Relaxed structures: Ce5Fe2B6

One point defect at a time was put into Ce5Fe2B6: Fe vacancy; N interstitial. The perfect cell has 52 atoms. Its lattice was held, and the atoms relaxed.

Ce5Fe2B6 (R-3m), relaxed in r2SCAN:
{"group": "R-3m", "cell": {"a": 5.386, "c": 20.898}, "sites": [["B", "18g", 0, 0.3314, 0.5], ["Ce", "3a", 0, 0, 0], ["Ce", "6c", 0, 0, 0.267], ["Ce", "6c", 0, 0, 0.4004], ["Fe", "6c", 0, 0, 0.1108]]}

Ce5Fe2B6 (R-3m), relaxed in PBEsol:
{"group": "R-3m", "cell": {"a": 5.334, "c": 20.7}, "sites": [["B", "18g", 0, 0.331, 0.5], ["Ce", "3a", 0, 0, 0], ["Ce", "6c", 0, 0, 0.267], ["Ce", "6c", 0, 0, 0.4003], ["Fe", "6c", 0, 0, 0.1108]]}

A neutral N interstitial in Ce5Fe2B6 (R-3m), 52-atom cell, relaxed in r2SCAN:
{"group": "C2/m", "cell": {"a": 15.257, "b": 10.772, "c": 9.338, "beta": 114.18}, "sites": [["B", "4h", 0, 0.0844, 0.5], ["B", "4h", 0, 0.4137, 0.5], ["B", "8j", 0.0811, 0.1671, 0.6662], ["B", "8j", 0.0831, 0.3318, 0.6653], ["B", "8j", 0.1614, 0.0837, 0.8355], ["B", "8j", 0.1684, 0.417, 0.8339], ["B", "8j", 0.2474, 0.1665, 0.0013], ["Ce", "4g", 0, 0.2595, 0], ["Ce", "4i", 0.0153, 0.5, 0.2505], ["Ce", "4i", 0.021, 0, 0.2352], ["Ce", "4i", 0.149, 0, 0.1024], ["Ce", "4i", 0.166, 0.5, 0.1035], ["Ce", "4i", 0.2485, 0.5, 0.4996], ["Ce", "8j", 0.102, 0.2474, 0.4031], ["Ce", "8j", 0.2345, 0.2525, 0.2697], ["Fe", "4i", 0.1368, 0, 0.6135], ["Fe", "4i", 0.1399, 0.5, 0.6101], ["Fe", "8j", 0.1106, 0.2528, 0.8893], ["N", "2b", 0, 0.5, 0]]}

A neutral N interstitial in Ce5Fe2B6 (R-3m), 52-atom cell, relaxed in PBEsol:
{"group": "C2/m", "cell": {"a": 15.112, "b": 10.669, "c": 9.249, "beta": 114.19}, "sites": [["B", "4h", 0, 0.0847, 0.5], ["B", "4h", 0, 0.4139, 0.5], ["B", "8j", 0.081, 0.1674, 0.6658], ["B", "8j", 0.0829, 0.3321, 0.6655], ["B", "8j", 0.162, 0.0835, 0.8352], ["B", "8j", 0.1678, 0.4174, 0.8352], ["B", "8j", 0.2477, 0.1661, 0.0008], ["Ce", "4g", 0, 0.2592, 0], ["Ce", "4i", 0.018, 0.5, 0.2522], ["Ce", "4i", 0.02, 0, 0.2344], ["Ce", "4i", 0.1494, 0, 0.1016], ["Ce", "4i", 0.1653, 0.5, 0.1067], ["Ce", "4i", 0.25, 0.5, 0.5003], ["Ce", "8j", 0.1017, 0.2484, 0.4026], ["Ce", "8j", 0.2346, 0.2516, 0.2692], ["Fe", "4i", 0.1369, 0, 0.612], ["Fe", "4i", 0.1399, 0.5, 0.6117], ["Fe", "8j", 0.1105, 0.2523, 0.8894], ["N", "2b", 0, 0.5, 0]]}
